Relaxed structures: ReWCr10

In ReWCr10, every Re atom was replaced by Mn or Mo. Each began in the structure of ReWCr10, and the atoms and the lattice relaxed within its symmetry.

ReWCr10 (P-1), relaxed in HISS:
{"group": "P-1", "cell": {"a": 4.746, "b": 5.743, "c": 6.261, "alpha": 103.24, "beta": 110.28, "gamma": 107.56}, "sites": [["Cr", "2i", 0.0004, 0.6663, 0.6588], ["Cr", "2i", 0.0014, 0.8367, 0.3421], ["Cr", "2i", 0.4885, 0.0775, 0.8271], ["Cr", "2i", 0.4885, 0.58, 0.8258], ["Cr", "2i", 0.4989, 0.2494, 0.4992], ["Re", "1a", 0, 0, 0], ["W", "1c", 0, 0.5, 0]]}

MnWCr10 (P-1), relaxed in PBEsol:
{"group": "P-1", "cell": {"a": 4.719, "b": 5.681, "c": 6.201, "alpha": 103.21, "beta": 110.24, "gamma": 107.52}, "sites": [["Cr", "2i", 0.0017, 0.6696, 0.6622], ["Cr", "2i", 0.0029, 0.8389, 0.3395], ["Cr", "2i", 0.4904, 0.0773, 0.8318], ["Cr", "2i", 0.4949, 0.2473, 0.4954], ["Cr", "2i", 0.4951, 0.5849, 0.8281], ["Mn", "1a", 0, 0, 0], ["W", "1c", 0, 0.5, 0]]}

MnWCr10 (P-1), relaxed in HSE06:
{"group": "P-1", "cell": {"a": 4.715, "b": 5.693, "c": 6.192, "alpha": 103.14, "beta": 110.26, "gamma": 107.48}, "sites": [["Cr", "2i", 0.0018, 0.671, 0.6621], ["Cr", "2i", 0.0021, 0.8402, 0.3387], ["Cr", "2i", 0.4918, 0.0762, 0.8317], ["Cr", "2i", 0.4951, 0.2479, 0.4954], ["Cr", "2i", 0.4952, 0.5871, 0.8278], ["Mn", "1a", 0, 0, 0], ["W", "1c", 0, 0.5, 0]]}

MnWCr10 (P-1), relaxed in HISS:
{"group": "P-1", "cell": {"a": 4.698, "b": 5.685, "c": 6.177, "alpha": 103.26, "beta": 110.28, "gamma": 107.31}, "sites": [["Cr", "2i", 0.0014, 0.6717, 0.662], ["Cr", "2i", 0.0024, 0.8407, 0.3388], ["Cr", "2i", 0.492, 0.0759, 0.8317], ["Cr", "2i", 0.4943, 0.5873, 0.8278], ["Cr", "2i", 0.4955, 0.2483, 0.4959], ["Mn", "1a", 0, 0, 0], ["W", "1c", 0, 0.5, 0]]}

MoWCr10 (P-1), relaxed in PBEsol:
{"group": "P-1", "cell": {"a": 4.767, "b": 5.765, "c": 6.279, "alpha": 103.35, "beta": 110.11, "gamma": 107.51}, "sites": [["Cr", "2i", 0.0003, 0.665, 0.6582], ["Cr", "2i", 0.0006, 0.1642, 0.6582], ["Cr", "2i", 0.4905, 0.5798, 0.8264], ["Cr", "2i", 0.4913, 0.0788, 0.8259], ["Cr", "2i", 0.4991, 0.7496, 0.4992], ["Mo", "1a", 0, 0, 0], ["W", "1c", 0, 0.5, 0]]}

MoWCr10 (P-1), relaxed in HSE06:
{"group": "P-1", "cell": {"a": 4.766, "b": 5.77, "c": 6.286, "alpha": 103.25, "beta": 110.18, "gamma": 107.64}, "sites": [["Cr", "2i", 0.0004, 0.665, 0.6577], ["Cr", "2i", 0.0006, 0.164, 0.6577], ["Cr", "2i", 0.4886, 0.5794, 0.8259], ["Cr", "2i", 0.4895, 0.0782, 0.8254], ["Cr", "2i", 0.4992, 0.7497, 0.4991], ["Mo", "1a", 0, 0, 0], ["W", "1c", 0, 0.5, 0]]}

MoWCr10 (P-1), relaxed in HISS:
{"group": "P-1", "cell": {"a": 4.75, "b": 5.755, "c": 6.28, "alpha": 103.21, "beta": 110.29, "gamma": 107.64}, "sites": [["Cr", "2i", 0.0002, 0.665, 0.6573], ["Cr", "2i", 0.0006, 0.164, 0.6573], ["Cr", "2i", 0.4873, 0.5789, 0.8259], ["Cr", "2i", 0.4883, 0.0778, 0.8254], ["Cr", "2i", 0.4991, 0.7496, 0.4991], ["Mo", "1a", 0, 0, 0], ["W", "1c", 0, 0.5, 0]]}
